Relaxed structures: NbTe2

Sheets with different numbers of (0001) layers were taken from layered NbTe2, stacked as in the bulk. Each sheet stands free in vacuum, and its atoms and in-plane lattice relaxed.

NbTe2 (P-3m1), relaxed in LDA (VASP):
{"group": "P-3m1", "cell": {"a": 3.624, "c": 6.556}, "sites": [["Nb", "1a", 0, 0, 0], ["Te", "2d", "1/3", "2/3", 0.2779]]}

A sheet of NbTe2 (P-3m1), 1 layer, relaxed in r2SCAN+D3(BJ) (our DFT code):
3
Lattice="3.6755 0 0 -1.8378 3.1831 0 0 0 16.6904" pbc="T T F"
Te 0 2.122 6.516
Nb 0 0 8.345
Te 1.838 1.061 10.174

A sheet of NbTe2 (P-3m1), 1 layer, relaxed in rVV10 (our DFT code):
3
Lattice="3.7089 0 0 -1.8544 3.212 0 0 0 16.6904" pbc="T T F"
Te 0 2.141 6.478
Nb 0 0 8.345
Te 1.854 1.071 10.212

A sheet of NbTe2 (P-3m1), 1 layer, relaxed in LDA (VASP):
3
Lattice="3.557 0 0 -1.7785 3.0805 0 0 0 16.6904" pbc="T T F"
Te 0 2.054 6.478
Nb 0 0 8.345
Te 1.779 1.027 10.212

A sheet of NbTe2 (P-3m1), 2 layers, relaxed in r2SCAN+D3(BJ) (our DFT code):
6
Lattice="3.6769 0 0 -1.8384 3.1843 0 0 0 23.6151" pbc="T T F"
Te 0 2.123 6.551
Nb 0 0 8.389
Te 1.838 1.061 10.197
Te 0 2.123 13.418
Nb 0 0 15.226
Te 1.838 1.061 17.064

A sheet of NbTe2 (P-3m1), 2 layers, relaxed in rVV10 (our DFT code):
6
Lattice="3.7226 0 0 -1.8613 3.2239 0 0 0 23.6151" pbc="T T F"
Te 0 2.149 6.481
Nb 0 0 8.352
Te 1.861 1.075 10.194
Te 0 2.149 13.421
Nb 0 0 15.263
Te 1.861 1.075 17.134

A sheet of NbTe2 (P-3m1), 2 layers, relaxed in LDA (VASP):
6
Lattice="3.598 0 0 -1.799 3.1159 0 0 0 23.6151" pbc="T T F"
Te 0 2.077 6.663
Nb 0 0 8.518
Te 1.799 1.039 10.337
Te 0 2.077 13.278
Nb 0 0 15.097
Te 1.799 1.039 16.952

A sheet of NbTe2 (P-3m1), 4 layers, relaxed in r2SCAN+D3(BJ) (our DFT code):
12
Lattice="3.6843 0 0 -1.8422 3.1907 0 0 0 37.4646" pbc="T T F"
Te 0 2.127 6.626
Nb 0 0 8.46
Te 1.842 1.064 10.264
Te 0 2.127 13.485
Nb 0 0 15.299
Te 1.842 1.064 17.114
Te 0 2.127 20.351
Nb 0 0 22.165
Te 1.842 1.064 23.98
Te 0 2.127 27.201
Nb 0 0 29.005
Te 1.842 1.064 30.839

A sheet of NbTe2 (P-3m1), 4 layers, relaxed in rVV10 (our DFT code):
12
Lattice="3.7338 0 0 -1.8669 3.2336 0 0 0 37.4646" pbc="T T F"
Te 0 2.156 6.494
Nb 0 0 8.359
Te 1.867 1.078 10.195
Te 0 2.156 13.421
Nb 0 0 15.27
Te 1.867 1.078 17.118
Te 0 2.156 20.347
Nb 0 0 22.195
Te 1.867 1.078 24.043
Te 0 2.156 27.269
Nb 0 0 29.105
Te 1.867 1.078 30.971

A sheet of NbTe2 (P-3m1), 4 layers, relaxed in LDA (VASP):
12
Lattice="3.6103 0 0 -1.8052 3.1266 0 0 0 37.4646" pbc="T T F"
Te 0 2.084 7.019
Nb 0 0 8.868
Te 1.805 1.042 10.682
Te 0 2.084 13.612
Nb 0 0 15.44
Te 1.805 1.042 17.269
Te 0 2.084 20.196
Nb 0 0 22.024
Te 1.805 1.042 23.852
Te 0 2.084 26.783
Nb 0 0 28.596
Te 1.805 1.042 30.446
